Computed properties of Ge2SbTe2Se (Pm)

Ge2SbTe2Se was built from Ge2SbSe3 (P21/m) by replacing 66.7% of the Se by Te in an ordered pattern.

Method
r2SCAN+rVV10: meta-GGA DFT (our DFT code), gave the structure
rVV10: plane-wave DFT (our DFT code), relaxed for itself
HISS+SOC: hybrid DFT (our DFT code), at the r2SCAN+rVV10 geometry

Computing times, on virtual CPUs of a shared AMD EPYC server
Method | k-points | One run
r2SCAN+rVV10 (our DFT code) | 4×9×3 | 1.7 min on 2 CPUs
r2SCAN+rVV10 (VASP) | 4×9×3 | not given
rVV10 (our DFT code) | 4×9×3 | 2.3 min on 1 CPU
TM (VASP) | 4×9×3 | not given
r2SCAN (our DFT code) | 4×9×3 | 98 s on 1 CPU
HSE06 (our DFT code) | 4×9×3 | 1.9 min on 8 CPUs
HISS+SOC (our DFT code) | 4×9×3 | 10 min on 16 CPUs
One run is the wall time to compute the 12-atom cell from scratch, at fixed geometry with those k-points, plus any analysis of its bands, orbitals and charges, which differs between methods.

HISS+SOC tends to make a metal's bands too wide and its moments too large, so a GGA is often nearer to measurement. HISS is a doubly range-separated hybrid on PBE, with exact exchange only at middle range. The density of states is a broadened average over interpolated bands, and can be 20% or more from the value at the Fermi level itself.

Properties
Method | Formation energy (eV/atom) | Volume per atom (Å³) | Density of states within 0.4 eV of E_F (states/eV per atom)
r2SCAN+rVV10 | −0.035 | 28.73 | 0.22
rVV10 | −0.051 | 30.17 | 0.27
HISS+SOC | n/a | n/a | 0.18

It has no band gap in r2SCAN+rVV10. It has none in HSE06 or HISS+SOC either.

Stability
Its r2SCAN+rVV10 energy of mixing from Ge2SbSe3 and Ge2SbTe3 in the P21/m structure is +5 meV/atom.

Structure
The crystal is monoclinic (Pm). Its primitive cell in fractional coordinates:
a, b, c = 8.51, 3.894, 10.404 Å; α, β, γ = 90°, 90.18°, 90°
Ge 0.0051 0.75 0.1529
Ge 0.9677 0.25 0.8554
Ge 0.6331 0.75 0.4596
Ge 0.3626 0.25 0.5369
Se 0.1835 0.75 0.5742
Se 0.8314 0.25 0.0686
Te 0.8428 0.25 0.4248
Te 0.1743 0.75 0.9275
Te 0.4828 0.75 0.2026
Te 0.5183 0.25 0.8003
Sb 0.7352 0.75 0.719
Sb 0.2632 0.25 0.2784